Relaxed structures: MoNi2Sn

Biaxial strain was applied to MoNi2Sn in the (001) plane. Positive strain is tensile. The atoms and the rest of the lattice relaxed, so that the only stress is the imposed one.

MoNi2Sn (Fm-3m), +0.5% biaxial strain in the (001) plane, spin-polarized, relaxed in PBEsol (VASP):
{"group": "I4/mmm", "cell": {"a": 4.301, "c": 5.987}, "sites": [["Mo", "2b", 0, 0, 0.5], ["Ni", "4d", 0, 0.5, 0.25], ["Sn", "2a", 0, 0, 0]]}

MoNi2Sn (Fm-3m), +1% biaxial strain in the (001) plane, spin-polarized, relaxed in PBEsol (VASP):
{"group": "I4/mmm", "cell": {"a": 4.322, "c": 5.925}, "sites": [["Mo", "2b", 0, 0, 0.5], ["Ni", "4d", 0, 0.5, 0.25], ["Sn", "2a", 0, 0, 0]]}

MoNi2Sn (Fm-3m), +1.5% biaxial strain in the (001) plane, spin-polarized, relaxed in PBEsol (VASP):
{"group": "I4/mmm", "cell": {"a": 4.344, "c": 5.866}, "sites": [["Mo", "2b", 0, 0, 0.5], ["Ni", "4d", 0, 0.5, 0.25], ["Sn", "2a", 0, 0, 0]]}

MoNi2Sn (Fm-3m), +1.5% biaxial strain in the (001) plane, other dimensions held, spin-polarized, relaxed in PBEsol (VASP):
{"group": "I4/mmm", "cell": {"a": 4.344, "c": 6.052}, "sites": [["Mo", "2b", 0, 0, 0.5], ["Ni", "4d", 0, 0.5, 0.25], ["Sn", "2a", 0, 0, 0]]}
